Relaxed structures: Ga2AlSb3

One point defect at a time was put into Ga2AlSb3: Al vacancy; Al-on-Sb antisite (next to 3 Al and 1 Ga); Ga interstitial. The perfect cell has 24 atoms. Its lattice was held, and the atoms relaxed.

A neutral Al vacancy in Ga2AlSb3 (P3m1), 24-atom cell, relaxed in PBE (GPAW):
{"group": "P3m1", "cell": {"a": 8.788, "c": 10.746}, "sites": [["Al", "3d", 0.3393, 0.1696, 0.004], ["Ga", "1a", 0, 0, 0.337], ["Ga", "1c", "2/3", "1/3", 0.6642], ["Ga", "3d", 0.0025, 0.5013, 0.3238], ["Ga", "3d", 0.1727, 0.3454, 0.6723], ["Sb", "1a", 0, 0, 0.0824], ["Sb", "1b", "1/3", "2/3", 0.7831], ["Sb", "1c", "2/3", "1/3", 0.4104], ["Sb", "3d", 0.029, 0.5145, 0.0727], ["Sb", "3d", 0.1687, 0.3375, 0.418], ["Sb", "3d", 0.332, 0.166, 0.7502]]}

A neutral Al-on-Sb antisite (next to 3 Al and 1 Ga) in Ga2AlSb3 (P3m1), 24-atom cell, relaxed in PBE (GPAW):
{"group": "P3m1", "cell": {"a": 8.788, "c": 10.746}, "sites": [["Al", "1a", 0, 0, 0.0869], ["Al", "1b", "1/3", "2/3", 0.0019], ["Al", "3d", 0.3267, 0.1633, 0.9997], ["Ga", "1a", 0, 0, 0.32], ["Ga", "1c", "2/3", "1/3", 0.663], ["Ga", "3d", 0.0027, 0.5014, 0.3353], ["Ga", "3d", 0.1672, 0.3343, 0.6664], ["Sb", "1b", "1/3", "2/3", 0.752], ["Sb", "1c", "2/3", "1/3", 0.4144], ["Sb", "3d", 0.1647, 0.3295, 0.4174], ["Sb", "3d", 0.3343, 0.1671, 0.7503], ["Sb", "3d", 0.5002, 0.0003, 0.0848]]}

A neutral Ga interstitial in Ga2AlSb3 (P3m1), 24-atom cell, relaxed in PBE (GPAW):
{"group": "P3m1", "cell": {"a": 8.788, "c": 10.746}, "sites": [["Al", "1c", "2/3", "1/3", 0.9984], ["Al", "3d", 0.1699, 0.3398, 0.0028], ["Ga", "1a", 0, 0, 0.6516], ["Ga", "1a", 0, 0, 0.9082], ["Ga", "1b", "1/3", "2/3", 0.3413], ["Ga", "3d", 0.3375, 0.1688, 0.3364], ["Ga", "3d", 0.5018, 0.0036, 0.6662], ["Sb", "1a", 0, 0, 0.4053], ["Sb", "1b", "1/3", "2/3", 0.091], ["Sb", "1c", "2/3", "1/3", 0.7504], ["Sb", "3d", 0.0001, 0.5, 0.4178], ["Sb", "3d", 0.1684, 0.3368, 0.7477], ["Sb", "3d", 0.3373, 0.1686, 0.0862]]}
